Relaxed structures: MgGeN2

Films of MgGeN2 with (11-20) faces were cut to different thicknesses. Each has the bulk's composition, and bare surfaces. Indices refer to the conventional cell of the ordered crystal (P3m1). The in-plane lattice was held at the bulk's, and all atoms relaxed.

The (11-20) surface of MgGeN2 (P3m1), 11.2 Å film, relaxed in PBEsol (GPAW):
28
Lattice="5.3819 0 0 0 5.5667 0 0 0 22.6272" pbc="T T F"
N 4.525 2.849 6.213
Mg 5.345 1.022 6.436
N 1.943 1.036 6.795
Ge 2.9 2.588 6.803
N 4.589 0.013 7.964
Mg 5.32 3.717 7.95
Ge 2.798 0.003 8.109
N 2.088 3.733 8.168
Mg 5.35 0.892 9.643
N 4.636 2.785 9.627
Ge 2.85 2.76 9.747
N 2.134 0.903 9.766
N 2.13 3.693 11.314
Mg 5.346 3.671 11.314
Ge 2.881 5.563 11.314
N 4.668 5.557 11.314
N 2.134 0.903 12.861
Ge 2.85 2.76 12.88
Mg 5.35 0.892 12.984
N 4.636 2.785 13
Ge 2.798 0.003 14.518
N 2.088 3.733 14.459
N 4.589 0.013 14.663
Mg 5.32 3.717 14.677
N 1.943 1.036 15.832
Ge 2.9 2.588 15.824
Mg 5.345 1.022 16.191
N 4.525 2.849 16.414
